Relaxed structures: Pd4GeSi3

The amount of Sb in strained Pd4GeSi3 was varied, by putting it in place of one Si atom (site 2 of 3) in cells of 32 and 16 atoms. In each cell the atoms and the lattice normal to the strained plane relaxed.

Pd4GeSi3 (Pm), under -3% of biaxial strain in the (010) plane (on the ordered crystal's own axes), relaxed in PBE (VASP):
{"group": "Pm", "cell": {"a": 5.508, "b": 3.646, "c": 6.042, "beta": 90.01}, "sites": [["Ge", "1b", 0.8248, 0.5, 0.4149], ["Pd", "1a", 0.0103, 0, 0.181], ["Pd", "1a", 0.4987, 0, 0.3077], ["Pd", "1b", 0.4907, 0.5, 0.6959], ["Pd", "1b", 0.9958, 0.5, 0.8137], ["Si", "1a", 0.1791, 0, 0.586], ["Si", "1a", 0.677, 0, 0.9184], ["Si", "1b", 0.3235, 0.5, 0.0823]]}

Pd4GeSi3 (Pm), under -3% of biaxial strain in the (010) plane (on the ordered crystal's own axes), relaxed in LAK (VASP):
{"group": "Pm", "cell": {"a": 5.508, "b": 3.68, "c": 6.042, "beta": 90.01}, "sites": [["Ge", "1b", 0.8296, 0.5, 0.4158], ["Pd", "1a", 0.0089, 0, 0.1807], ["Pd", "1a", 0.4976, 0, 0.3085], ["Pd", "1b", 0.4923, 0.5, 0.6964], ["Pd", "1b", 0.9976, 0.5, 0.8134], ["Si", "1a", 0.1738, 0, 0.5839], ["Si", "1a", 0.6714, 0, 0.9212], ["Si", "1b", 0.3288, 0.5, 0.0802]]}

Sb substituting for Si (site 2 of 3) in Pd4GeSi3 (Pm), under -3% of biaxial strain in the (010) plane (on the ordered crystal's own axes), 8.33% Sb, relaxed in PBE (VASP):
32
Lattice="-6.0414 -5.5079 0 -6.0429 5.508 0 0.0008 -5.5079 -7.4467" pbc="T T T"
Si -6.558 -7.312 -7.43
Pd -4.927 -5.501 -7.37
Si -2.459 -4.509 -7.425
Si -6.597 -1.709 -7.424
Pd -4.119 -2.736 -7.287
Ge -3.513 -6.456 -5.579
Pd -7.162 -5.528 -5.599
Si -11.574 -3.731 -5.618
Si -5.532 -3.731 -5.552
Pd -7.858 -2.81 -5.629
Ge -3.514 -0.948 -5.591
Pd -7.162 -0.02 -5.571
Pd -1.815 -2.81 -5.541
Pd -10.161 -2.736 -3.883
Pd -4.928 0.007 -3.8
Si -6.597 -7.217 -3.746
Pd -4.95 -5.455 -3.715
Si -8.501 -4.508 -3.745
Si -2.504 -4.525 -3.712
Pd -4.194 -2.771 -3.709
Si -6.559 -1.804 -3.74
Pd -7.181 -5.525 -1.862
Si -5.532 -3.732 -1.862
Pd -7.875 -2.82 -1.862
Pd -1.917 -2.779 -1.862
Ge -9.617 -0.996 -1.862
Ge -3.579 -0.948 -1.862
Pd -7.242 -0.093 -1.862
Sb -5.474 1.808 -1.862
Pd -4.194 -2.771 -0.015
Pd -10.993 0.053 -0.008
Si -8.547 0.983 -0.012

Sb substituting for Si (site 2 of 3) in Pd4GeSi3 (Pm), under -3% of biaxial strain in the (010) plane (on the ordered crystal's own axes), 16.7% Sb, relaxed in PBE (VASP):
16
Lattice="0.0008 -5.5079 -3.7992 -0.0008 5.5079 -3.7992 6.0422 -0.0001 3.7992" pbc="T T T"
Sb 0.616 1.795 -5.699
Pd 1.909 -2.738 -3.976
Si 3.577 0.999 -3.774
Pd 1.109 0.007 -3.699
Pd 1.908 2.77 -3.622
Pd 4.215 -2.833 -1.9
Ge 2.488 -1.035 -1.9
Pd 4.852 -0.09 -1.9
Si 0.495 1.762 -1.9
Pd 4.181 2.738 -1.9
Ge 2.477 4.612 -1.9
Pd 1.109 0.007 -0.101
Si 5.467 -1.736 -0.024
Si 3.577 0.999 -0.025
Si 5.466 3.772 0.024
Pd 4.89 -0.013 1.9

Sb substituting for Si (site 2 of 3) in Pd4GeSi3 (Pm), under -3% of biaxial strain in the (010) plane (on the ordered crystal's own axes), 16.7% Sb, relaxed in LAK (VASP):
16
Lattice="0.0008 -5.5079 -3.8444 -0.0008 5.5079 -3.8444 6.0422 -0.0001 3.8444" pbc="T T T"
Sb 0.624 1.824 -5.767
Pd 1.909 -2.75 -4.039
Pd 1.102 -0.004 -3.754
Si 3.568 0.966 -3.82
Pd 1.908 2.758 -3.649
Pd 4.197 -2.818 -1.922
Ge 2.488 -0.974 -1.922
Pd 4.859 -0.081 -1.922
Si 0.474 1.791 -1.922
Pd 4.19 2.742 -1.922
Ge 2.493 4.639 -1.922
Pd 1.102 -0.004 -0.091
Si 5.481 -1.772 -0.035
Si 3.568 0.966 -0.024
Si 5.48 3.735 0.035
Pd 4.895 -0.004 1.922
